Crystal record: Hf3Ti3AuAl2 (Amm2)

Hf3Ti3AuAl2 was derived from Hf3Ti3PtAl2 (Amm2; itself made from Hf6PtAl2 by substitution) by replacing Pt by Au.

PBEsol: plane-wave DFT (Quantum ESPRESSO), gave the structure
MACE-MPA-0: machine-learned potential, relaxed for itself
rSCAN: meta-GGA DFT (GPAW), at the PBEsol geometry
RPBE: plane-wave DFT (VASP), relaxed for itself

Computing times, on virtual CPUs of a shared server
Method | k-points | One run
PBEsol (Quantum ESPRESSO) | 9×5×5 | 6.7 min on 8 CPUs
RPBE (VASP) | 9×5×5 | not given
rSCAN (GPAW) | 9×5×5 | not given
MACE-MPA-0 | n/a | under 1 s on 1 CPU
One run is the wall time to compute the 9-atom cell from scratch, at fixed geometry with those k-points, plus any analysis of its bands, orbitals and charges, which differs between methods.

A machine-learned potential finds that this structure, once disturbed, distorts and gains at least 7 meV per atom. The density of states is a broadened average over interpolated bands, and can be 20% or more from the value at the Fermi level itself.

Property | Method and value
Formation energy (eV/atom) | PBEsol gives −0.272, MACE-MPA-0 gives −0.243
Volume per atom (Å³) | PBEsol gives 18.44, MACE-MPA-0 gives 18.74, RPBE gives 19.46
Bulk modulus (GPa) | MACE-MPA-0 gives 124
Density of states at E_F (states/eV per atom) | PBEsol gives 0.88, rSCAN gives 0.79, RPBE gives 0.90

It has no band gap in PBEsol, and the states at the Fermi level are mainly Ti d and Hf d.

At 0 K, MACE-MPA-0 finds it unstable, with imaginary vibration in a supercell of 36 atoms (down to 55i cm⁻¹).

The crystal is orthorhombic (Amm2). Its primitive cell in fractional coordinates:
a, b, c = 3.214, 7.715, 7.715 Å; α, β, γ = 119.85°, 90°, 90°
Al 0.5 0.6739 0.3378
Al 0.5 0.3378 0.6739
Ti 0.5 0.7186 0.7186
Ti 0 0.0003 0.6044
Ti 0 0.6044 0.0003
Hf 0.5 0.0006 0.2783
Hf 0.5 0.2783 0.0006
Hf 0 0.4005 0.4005
Au 0 0.9854 0.9854